Relaxed structures: YSc6N7

The amount of C in YSc6N7 was varied, by putting it in place of one N atom (site 2 of 4) in cells of 28 and 14 atoms. In each cell the atoms and the lattice relaxed.

YSc6N7 (Immm), relaxed in GAM (VASP):
{"group": "Immm", "cell": {"a": 3.246, "b": 4.609, "c": 22.77}, "sites": [["N", "2b", 0, 0.5, 0.5], ["N", "4j", 0, 0.5, 0.0768], ["N", "4j", 0, 0.5, 0.2158], ["N", "4j", 0, 0.5, 0.3561], ["Sc", "4i", 0, 0, 0.0747], ["Sc", "4i", 0, 0, 0.2151], ["Sc", "4i", 0, 0, 0.355], ["Y", "2c", 0, 0, 0.5]]}

YSc6N7 (Immm), relaxed in r2SCAN+D3(BJ)+SOC (our DFT code):
{"group": "Immm", "cell": {"a": 3.206, "b": 4.554, "c": 22.495}, "sites": [["N", "2b", 0, 0.5, 0.5], ["N", "4j", 0, 0.5, 0.077], ["N", "4j", 0, 0.5, 0.2158], ["N", "4j", 0, 0.5, 0.3561], ["Sc", "4i", 0, 0, 0.0746], ["Sc", "4i", 0, 0, 0.215], ["Sc", "4i", 0, 0, 0.3548], ["Y", "2c", 0, 0, 0.5]]}

YSc6N7 (Immm), relaxed in HSE06 (our DFT code):
{"group": "Immm", "cell": {"a": 3.21, "b": 4.563, "c": 22.529}, "sites": [["N", "2b", 0, 0.5, 0.5], ["N", "4j", 0, 0.5, 0.0769], ["N", "4j", 0, 0.5, 0.2158], ["N", "4j", 0, 0.5, 0.3561], ["Sc", "4i", 0, 0, 0.0745], ["Sc", "4i", 0, 0, 0.215], ["Sc", "4i", 0, 0, 0.3549], ["Y", "2c", 0, 0, 0.5]]}

C substituting for N (site 2 of 4) in YSc6N7 (Immm), 7.14% C, relaxed in r2SCAN (our DFT code):
{"group": "C2/m", "cell": {"a": 5.587, "b": 22.723, "c": 5.586, "beta": 109.38}, "sites": [["C", "2d", 0, 0.5, 0.5], ["N", "2a", 0, 0, 0], ["N", "4g", 0, 0.1447, 0], ["N", "4g", 0, 0.2842, 0], ["N", "4g", 0, 0.4225, 0], ["N", "4h", 0, 0.0775, 0.5], ["N", "4h", 0, 0.2158, 0.5], ["N", "4h", 0, 0.3549, 0.5], ["Sc", "8j", 0.2496, 0.4239, 0.7496], ["Sc", "8j", 0.2497, 0.2846, 0.7498], ["Sc", "8j", 0.2499, 0.3546, 0.2501], ["Y", "4i", 0.2468, 0, 0.7532]]}

C substituting for N (site 2 of 4) in YSc6N7 (Immm), 7.14% C, relaxed in PBEsol (our DFT code):
{"group": "C2/m", "cell": {"a": 5.548, "b": 22.544, "c": 5.548, "beta": 109.45}, "sites": [["C", "2d", 0, 0.5, 0.5], ["N", "2a", 0, 0, 0], ["N", "4g", 0, 0.1447, 0], ["N", "4g", 0, 0.2842, 0], ["N", "4g", 0, 0.4226, 0], ["N", "4h", 0, 0.0774, 0.5], ["N", "4h", 0, 0.2158, 0.5], ["N", "4h", 0, 0.3549, 0.5], ["Sc", "8j", 0.2497, 0.2847, 0.7498], ["Sc", "8j", 0.2497, 0.3545, 0.2503], ["Sc", "8j", 0.25, 0.076, 0.25], ["Y", "4i", 0.2468, 0, 0.7532]]}

C substituting for N (site 2 of 4) in YSc6N7 (Immm), 7.14% C, relaxed in GAM (VASP):
{"group": "C2/m", "cell": {"a": 5.641, "b": 22.877, "c": 5.641, "beta": 109.61}, "sites": [["C", "2d", 0, 0.5, 0.5], ["N", "2a", 0, 0, 0], ["N", "4g", 0, 0.1446, 0], ["N", "4g", 0, 0.2842, 0], ["N", "4g", 0, 0.4226, 0], ["N", "4h", 0, 0.0774, 0.5], ["N", "4h", 0, 0.2158, 0.5], ["N", "4h", 0, 0.355, 0.5], ["Sc", "8j", 0.2489, 0.4242, 0.7489], ["Sc", "8j", 0.2497, 0.2846, 0.7499], ["Sc", "8j", 0.25, 0.3548, 0.25], ["Y", "4i", 0.2465, 0, 0.7535]]}

C substituting for N (site 2 of 4) in YSc6N7 (Immm), 7.14% C, relaxed in r2SCAN+D3(BJ)+SOC (our DFT code):
{"group": "C2/m", "cell": {"a": 5.562, "b": 22.641, "c": 5.562, "beta": 109.31}, "sites": [["C", "2d", 0, 0.5, 0.5], ["N", "2a", 0, 0, 0], ["N", "4g", 0, 0.1447, 0], ["N", "4g", 0, 0.2842, 0], ["N", "4g", 0, 0.4226, 0], ["N", "4h", 0, 0.0774, 0.5], ["N", "4h", 0, 0.2158, 0.5], ["N", "4h", 0, 0.3549, 0.5], ["Sc", "8j", 0.2497, 0.2846, 0.7498], ["Sc", "8j", 0.2498, 0.4238, 0.7498], ["Sc", "8j", 0.2498, 0.3545, 0.2502], ["Y", "4i", 0.247, 0, 0.753]]}

C substituting for N (site 2 of 4) in YSc6N7 (Immm), 7.14% C, relaxed in HSE06 (our DFT code):
{"group": "C2/m", "cell": {"a": 5.565, "b": 22.68, "c": 5.565, "beta": 109.11}, "sites": [["C", "2d", 0, 0.5, 0.5], ["N", "2a", 0, 0, 0], ["N", "4g", 0, 0.1445, 0], ["N", "4g", 0, 0.2841, 0], ["N", "4g", 0, 0.4226, 0], ["N", "4h", 0, 0.0774, 0.5], ["N", "4h", 0, 0.2159, 0.5], ["N", "4h", 0, 0.3551, 0.5], ["Sc", "8j", 0.2497, 0.2847, 0.7498], ["Sc", "8j", 0.2498, 0.4238, 0.7498], ["Sc", "8j", 0.2499, 0.3546, 0.2502], ["Y", "4i", 0.2471, 0, 0.7529]]}

C substituting for N (site 2 of 4) in YSc6N7 (Immm), 14.3% C, relaxed in r2SCAN (our DFT code):
14
Lattice="-3.2253 0 0 0 4.5558 0 1.6127 -2.2779 -11.4529" pbc="T T T"
N -1.613 0 -9.662
Sc -1.613 2.278 -9.657
Sc 0 0 -8.115
N 0 2.278 -8.111
N -1.613 0 -6.507
Sc -1.613 2.278 -6.506
Sc 0 0 -4.947
N 0 2.278 -4.946
N -1.613 0 -3.342
Sc -1.613 2.278 -3.338
Sc 0 0 -1.796
N 0 2.278 -1.791
C -1.613 0 0
Y -1.613 2.278 0

C substituting for N (site 2 of 4) in YSc6N7 (Immm), 14.3% C, relaxed in PBEsol (our DFT code):
14
Lattice="-3.1997 0 0 0 4.5255 0 1.5998 -2.2627 -11.3623" pbc="T T T"
N -1.6 0 -9.589
Sc -1.6 2.263 -9.583
Sc 0 0 -8.05
N 0 2.263 -8.048
N -1.6 0 -6.456
Sc -1.6 2.263 -6.456
Sc 0 0 -4.907
N 0 2.263 -4.906
N -1.6 0 -3.314
Sc -1.6 2.263 -3.312
Sc 0 0 -1.779
N 0 2.263 -1.774
C -1.6 0 0
Y -1.6 2.263 0

C substituting for N (site 2 of 4) in YSc6N7 (Immm), 14.3% C, relaxed in GAM (VASP):
14
Lattice="-3.2499 0 0 0 4.5978 0 1.6249 -2.2989 -11.5368" pbc="T T T"
N -1.625 0 -9.738
Sc -1.625 2.299 -9.733
Sc 0 0 -8.18
N 0 2.299 -8.175
N -1.625 0 -6.555
Sc -1.625 2.299 -6.553
Sc 0 0 -4.984
N 0 2.299 -4.982
N -1.625 0 -3.362
Sc -1.625 2.299 -3.356
Sc 0 0 -1.804
N 0 2.299 -1.799
C -1.625 0 0
Y -1.625 2.299 0

C substituting for N (site 2 of 4) in YSc6N7 (Immm), 14.3% C, relaxed in r2SCAN+D3(BJ)+SOC (our DFT code):
14
Lattice="-3.2117 0 0 0 4.5388 0 1.6058 -2.2694 -11.4098" pbc="T T T"
N -1.606 0 -9.626
Sc -1.606 2.269 -9.621
Sc 0 0 -8.084
N 0 2.269 -8.08
N -1.606 0 -6.483
Sc -1.606 2.269 -6.482
Sc 0 0 -4.928
N 0 2.269 -4.927
N -1.606 0 -3.33
Sc -1.606 2.269 -3.326
Sc 0 0 -1.789
N 0 2.269 -1.784
C -1.606 0 0
Y -1.606 2.269 0

C substituting for N (site 2 of 4) in YSc6N7 (Immm), 14.3% C, relaxed in HSE06 (our DFT code):
14
Lattice="-3.2145 0 0 0 4.5407 0 1.6072 -2.2704 -11.4463" pbc="T T T"
N -1.607 0 -9.657
Sc -1.607 2.27 -9.641
Sc 0 0 -8.11
N 0 2.27 -8.106
N -1.607 0 -6.503
Sc -1.607 2.27 -6.5
Sc 0 0 -4.947
N 0 2.27 -4.943
N -1.607 0 -3.34
Sc -1.607 2.27 -3.336
Sc 0 0 -1.805
N 0 2.27 -1.789
C -1.607 0 0
Y -1.607 2.27 0
